Relaxed structures: Ge5Si3

In Ge5Si3, one Si atom in 12 (site 1 of 3) was replaced by B, Al or Sb. All runs used one cell of 32 atoms, in which the atoms and the lattice relaxed.

Ge5Si3 (R3m), relaxed in PBEsol (GPAW):
{"group": "R3m", "cell": {"a": 3.954, "c": 38.647}, "sites": [["Ge", "3a", 0, 0, 0.0621], ["Ge", "3a", 0, 0, 0.2492], ["Ge", "3a", 0, 0, 0.313], ["Ge", "3a", 0, 0, 0.4999], ["Ge", "3a", 0, 0, 0.7507], ["Si", "3a", 0, 0, 0.5622], ["Si", "3a", 0, 0, 0.8128], ["Si", "3a", 0, 0, 0]]}

B substituting for Si (site 1 of 3) in Ge5Si3 (R3m), 1 in 12, relaxed in PBEsol (GPAW):
{"group": "R3m", "cell": {"a": 7.822, "c": 38.464}, "sites": [["B", "3a", 0, 0, 0.5001], ["Ge", "3a", 0, 0, 0.1865], ["Ge", "3a", 0, 0, 0.2502], ["Ge", "3a", 0, 0, 0.4453], ["Ge", "3a", 0, 0, 0.7494], ["Ge", "3a", 0, 0, 0.9996], ["Ge", "9b", 0.0002, 0.5001, 0.9997], ["Ge", "9b", 0.0025, 0.5013, 0.2488], ["Ge", "9b", 0.0306, 0.5153, 0.1848], ["Ge", "9b", 0.1678, 0.3355, 0.7722], ["Ge", "9b", 0.1708, 0.3416, 0.0834], ["Si", "3a", 0, 0, 0.6875], ["Si", "3a", 0, 0, 0.9362], ["Si", "9b", 0.0045, 0.5023, 0.5007], ["Si", "9b", 0.1673, 0.3345, 0.2708], ["Si", "9b", 0.1674, 0.3348, 0.0212]]}

Al substituting for Si (site 1 of 3) in Ge5Si3 (R3m), 1 in 12, relaxed in PBEsol (GPAW):
{"group": "R3m", "cell": {"a": 7.912, "c": 38.878}, "sites": [["Al", "3a", 0, 0, 0.5003], ["Ge", "3a", 0, 0, 0.0002], ["Ge", "3a", 0, 0, 0.2508], ["Ge", "3a", 0, 0, 0.5628], ["Ge", "3a", 0, 0, 0.7495], ["Ge", "3a", 0, 0, 0.8131], ["Ge", "9b", 0.0004, 0.5002, 0.2514], ["Ge", "9b", 0.0006, 0.5003, 0.5617], ["Ge", "9b", 0.0026, 0.5013, 0.7492], ["Ge", "9b", 0.0028, 0.5014, 0.8123], ["Ge", "9b", 0.1667, 0.3334, 0.3335], ["Si", "3a", 0, 0, 0.0614], ["Si", "3a", 0, 0, 0.3127], ["Si", "9b", 0.0004, 0.5002, 0.0622], ["Si", "9b", 0.1674, 0.3347, 0.6463], ["Si", "9b", 0.1681, 0.3362, 0.833]]}

Sb substituting for Si (site 1 of 3) in Ge5Si3 (R3m), 1 in 12, relaxed in PBEsol (GPAW):
{"group": "R3m", "cell": {"a": 7.977, "c": 38.778}, "sites": [["Ge", "3a", 0, 0, 0.2513], ["Ge", "3a", 0, 0, 0.5673], ["Ge", "3a", 0, 0, 0.7487], ["Ge", "3a", 0, 0, 0.8127], ["Ge", "3a", 0, 0, 0.9997], ["Ge", "9b", 0.0013, 0.5006, 0.7476], ["Ge", "9b", 0.0262, 0.5131, 0.811], ["Ge", "9b", 0.1667, 0.3334, 0.3332], ["Ge", "9b", 0.1676, 0.3351, 0.8958], ["Ge", "9b", 0.1694, 0.3388, 0.5848], ["Sb", "3a", 0, 0, 0.4997], ["Si", "3a", 0, 0, 0.0614], ["Si", "3a", 0, 0, 0.3135], ["Si", "9b", 0.0029, 0.5014, 0.5005], ["Si", "9b", 0.167, 0.334, 0.6468], ["Si", "9b", 0.1671, 0.3341, 0.3955]]}
